Ca6ZnAl (I4/mmm)

The starting structure is a calculated one from the Alexandria database (agm005824068).

Method
We optimised the atoms and lattice with plane-wave r2SCAN in our DFT code, keeping the symmetry. We then ran the hybrid HSE06 (our DFT code) on the result. For comparison we relaxed it with PBEsol (our DFT code) and the machine-learned potential PET-OMat-S.

Computing times, on virtual CPUs of a shared AMD EPYC server
Method | k-points | One run
r2SCAN (our DFT code) | 7×7×7 | 78 s on 1 CPU
r2SCAN (GPAW) | 7×7×7 | not given
PBEsol (our DFT code) | 7×7×7 | 50 s on 1 CPU
r2SCAN+rVV10 (our DFT code) | 7×7×7 | 50 s on 1 CPU
HSE06 (our DFT code) | 7×7×7 | 48 s on 12 CPUs
HSEsol (our DFT code) | 7×7×7 | 59 s on 12 CPUs
PET-OMat-S | n/a | under 1 s on 1 CPU
One run is the wall time to compute the 8-atom cell from scratch, at fixed geometry with those k-points, plus any analysis of its bands, orbitals and charges, which differs between methods.

HSE06 tends to make a metal's bands too wide and its moments too large, so a GGA is often nearer to measurement. The density of states is a broadened average over interpolated bands, and can be 20% or more from the value at the Fermi level itself.

Structure
The crystal is tetragonal (I4/mmm). Its primitive cell in fractional coordinates:
a, b, c = 5.333, 5.333, 10.241 Å; α, β, γ = 105.09°, 74.91°, 90°
Al 0.5 0.5 0
Ca 0.2513 0.7487 0.4974
Ca 0.7487 0.2513 0.5026
Ca 0.594 0.906 0.8121
Ca 0.406 0.094 0.1879
Ca 0.094 0.406 0.8121
Ca 0.906 0.594 0.1879
Zn 0 0 0

Properties
Property | r2SCAN | HSE06 | PBEsol | PET-OMat-S
Formation energy (eV/atom) | −0.119 | n/a | −0.106 | −0.117
Volume per atom (Å³) | 33.85 | n/a | 32.29 | 33.76
Bulk modulus (GPa) | n/a | n/a | 25 | 22
Density of states at E_F (states/eV per atom) | 0.74 | 0.59 | 0.80 | n/a
Shear modulus (GPa) | n/a | n/a | 16 | 15
Debye temperature from elasticity (K) | n/a | n/a | 282 | 277
Highest phonon at Γ (cm⁻¹) | n/a | n/a | 213 | 206

It has no band gap in r2SCAN. It has none in HSE06 or HSEsol either.

Stability
At 0 K, PBEsol finds no imaginary vibration at the zone centre.